Relaxed structures: ScPdAuAg

One point defect at a time was put into ScPdAuAg: Ag-on-Sc antisite; Pd vacancy; H interstitial. The perfect cell has 32 atoms. Its lattice was held, and the atoms relaxed.

A neutral Ag-on-Sc antisite in ScPdAuAg (I-4m2), 32-atom cell, relaxed in r2SCAN:
{"group": "P-4m2", "cell": {"a": 8.132, "c": 8.223}, "sites": [["Ag", "1a", 0, 0, 0], ["Ag", "1c", 0.5, 0.5, 0.5], ["Ag", "1d", 0, 0, 0.5], ["Ag", "2g", 0, 0.5, 0.5008], ["Ag", "4h", 0.247, 0.247, 0], ["Au", "4j", 0, 0.2485, 0.7473], ["Au", "4k", 0.2505, 0.5, 0.2487], ["Pd", "4j", 0, 0.2507, 0.2567], ["Pd", "4k", 0.2501, 0.5, 0.751], ["Sc", "1b", 0.5, 0.5, 0], ["Sc", "2g", 0, 0.5, 0.9993], ["Sc", "4i", 0.2502, 0.2502, 0.5]]}

A neutral Ag-on-Sc antisite in ScPdAuAg (I-4m2), 32-atom cell, relaxed in PBEsol:
{"group": "P-4m2", "cell": {"a": 8.042, "c": 8.184}, "sites": [["Ag", "1a", 0, 0, 0], ["Ag", "1c", 0.5, 0.5, 0.5], ["Ag", "1d", 0, 0, 0.5], ["Ag", "2g", 0, 0.5, 0.501], ["Ag", "4h", 0.2474, 0.2474, 0], ["Au", "4j", 0, 0.2482, 0.7479], ["Au", "4k", 0.2505, 0.5, 0.249], ["Pd", "4j", 0, 0.2506, 0.256], ["Pd", "4k", 0.2501, 0.5, 0.7508], ["Sc", "1b", 0.5, 0.5, 0], ["Sc", "2g", 0, 0.5, 0.9994], ["Sc", "4i", 0.25, 0.25, 0.5]]}

A neutral Pd vacancy in ScPdAuAg (I-4m2), 32-atom cell, relaxed in r2SCAN:
{"group": "P-4m2", "cell": {"a": 8.132, "c": 8.223}, "sites": [["Ag", "4j", 0, 0.2488, 0.2503], ["Ag", "4k", 0.2536, 0.5, 0.7541], ["Au", "1c", 0.5, 0.5, 0.5], ["Au", "1d", 0, 0, 0.5], ["Au", "2g", 0, 0.5, 0.497], ["Au", "4h", 0.2498, 0.2498, 0], ["Pd", "1a", 0, 0, 0], ["Pd", "2g", 0, 0.5, 0.9985], ["Pd", "4i", 0.2515, 0.2515, 0.5], ["Sc", "4j", 0, 0.2521, 0.7495], ["Sc", "4k", 0.2496, 0.5, 0.2454]]}

A neutral Pd vacancy in ScPdAuAg (I-4m2), 32-atom cell, relaxed in PBEsol:
{"group": "P-4m2", "cell": {"a": 8.042, "c": 8.184}, "sites": [["Ag", "4j", 0, 0.2493, 0.2504], ["Ag", "4k", 0.2528, 0.5, 0.7535], ["Au", "1c", 0.5, 0.5, 0.5], ["Au", "1d", 0, 0, 0.5], ["Au", "2g", 0, 0.5, 0.4971], ["Au", "4h", 0.2499, 0.2499, 0], ["Pd", "1a", 0, 0, 0], ["Pd", "2g", 0, 0.5, 0.9988], ["Pd", "4i", 0.2515, 0.2515, 0.5], ["Sc", "4j", 0, 0.2517, 0.7495], ["Sc", "4k", 0.25, 0.5, 0.2456]]}

A neutral H interstitial in ScPdAuAg (I-4m2), 32-atom cell, relaxed in r2SCAN:
33
Lattice="0 -8.1317 0 8.1317 0 0 0 0 8.2226" pbc="T T T"
Pd 2.033 0 1.943
Au 4.073 -6.089 1.996
Au 8.125 -6.089 1.996
Pd 2.033 -4.066 2.008
Pd 6.099 -4.066 2
Au 4.073 -2.043 1.996
Au 8.125 -2.043 1.996
Pd 6.099 0 1.992
H 2.033 0 3.745
Sc 2.033 -6.072 4.069
Sc 6.099 -6.09 4.057
Ag 4.069 -4.066 4.06
Ag 8.128 -4.066 4.06
Sc 2.033 -2.059 4.069
Sc 6.099 -2.042 4.057
Ag 4.109 0 4.061
Ag 8.089 0 4.061
Pd 4.068 -6.096 6.12
Pd 8.13 -6.096 6.12
Au 2.033 -4.066 6.119
Au 6.099 -4.066 6.115
Pd 4.068 -2.036 6.12
Pd 8.13 -2.036 6.12
Au 6.099 0 6.122
Au 2.033 0 6.158
Ag 2.033 -6.087 8.175
Ag 6.099 -6.094 8.167
Sc 4.069 -4.066 8.168
Sc 8.129 -4.066 8.168
Ag 2.033 -2.045 8.175
Ag 6.099 -2.038 8.167
Sc 4.07 0 8.164
Sc 8.127 0 8.164

A neutral H interstitial in ScPdAuAg (I-4m2), 32-atom cell, relaxed in PBEsol:
33
Lattice="0 -8.0421 0 8.0421 0 0 0 0 8.1836" pbc="T T T"
Pd 2.011 0 1.946
Au 4.027 -6.023 1.985
Au 8.036 -6.023 1.985
Pd 2.011 -4.021 1.996
Pd 6.032 -4.021 1.991
Au 4.027 -2.019 1.985
Au 8.036 -2.019 1.985
Pd 6.032 0 1.985
H 2.011 0 3.745
Sc 2.011 -5.995 4.05
Sc 6.032 -6.026 4.037
Ag 4.028 -4.021 4.04
Ag 8.035 -4.021 4.04
Sc 2.011 -2.047 4.05
Sc 6.032 -2.016 4.037
Ag 4.056 0 4.041
Ag 8.008 0 4.041
Pd 4.024 -6.028 6.09
Pd 8.039 -6.028 6.09
Au 2.011 -4.021 6.092
Au 6.032 -4.021 6.086
Pd 4.024 -2.015 6.09
Pd 8.039 -2.015 6.09
Au 2.011 0 6.118
Au 6.032 0 6.089
Ag 2.011 -6.023 8.134
Ag 6.032 -6.028 8.128
Sc 4.023 -4.021 8.13
Sc 8.04 -4.021 8.13
Ag 2.011 -2.019 8.134
Ag 6.032 -2.014 8.128
Sc 4.025 0 8.124
Sc 8.038 0 8.124
